Crystal record: BaNiPb3 (I4mm)

This crystal was modelled from BaNiSn3 (I4mm) by replacing Sn by Pb.

How was it computed?
r2SCAN: meta-GGA DFT (VASP), gave the structure
HSE06: hybrid DFT (VASP), at the r2SCAN geometry
PBEsol: plane-wave DFT (VASP), relaxed for itself
SevenNet-l3i5: machine-learned potential, relaxed for itself

Computing times, on virtual CPUs of a shared Intel Xeon server
Method | k-points | One run
r2SCAN (VASP) | 8×8×8 | not given
r2SCAN (GPAW) | 8×8×8 | 4.4 min on 6 CPUs
PBEsol (VASP) | 8×8×8 | not given
TPSS (VASP) | 8×8×8 | not given
TM (VASP) | 8×8×8 | not given
HSE06 (VASP) | 8×8×8 | not given
SevenNet-l3i5 | n/a | under 1 s on 1 CPU
One run is the wall time to compute the 5-atom cell from scratch, at fixed geometry with those k-points, plus any analysis of its bands, orbitals and charges, which differs between methods. HSE06 (VASP) takes its exact exchange from every second k-point along each axis.

The properties listed below are for a state with no moment on Ni. HSE06 tends to make a metal's bands too wide and its moments too large, so a GGA is often nearer to measurement. The density of states is a broadened average over interpolated bands, and can be 20% or more from the value at the Fermi level itself.

Where are the atoms?
The crystal is tetragonal (I4mm). Its primitive cell in POSCAR format:
BaNiPb3
1.0
-5.0144 0 0
0 5.0144 0
2.5072 -2.5072 -5.6073
Ni Pb Ba
1 3 1
Direct
0.6621 0.6621 0.3241
0.4312 0.4312 0.8624
0.7464 0.2464 0.4928
0.2464 0.7464 0.4928
0.9972 0.9972 0.9945

What does the calculation predict?
Property | Method and value
Formation energy (eV/atom) | r2SCAN gives −0.387, PBEsol gives −0.331, SevenNet-l3i5 gives −0.293
Volume per atom (Å³) | r2SCAN gives 28.20, PBEsol gives 27.27, SevenNet-l3i5 gives 29.15
Bulk modulus (GPa) | SevenNet-l3i5 gives 48
Density of states at E_F (states/eV per atom) | r2SCAN gives 0.39, HSE06 gives 0.31, PBEsol gives 0.39

It has no band gap in r2SCAN, and the states at the Fermi level are mainly Ni d and Pb p. It has none in HSE06 either.

What is known of its stability?
At 0 K, SevenNet-l3i5 finds no imaginary vibration in a supercell of 40 atoms.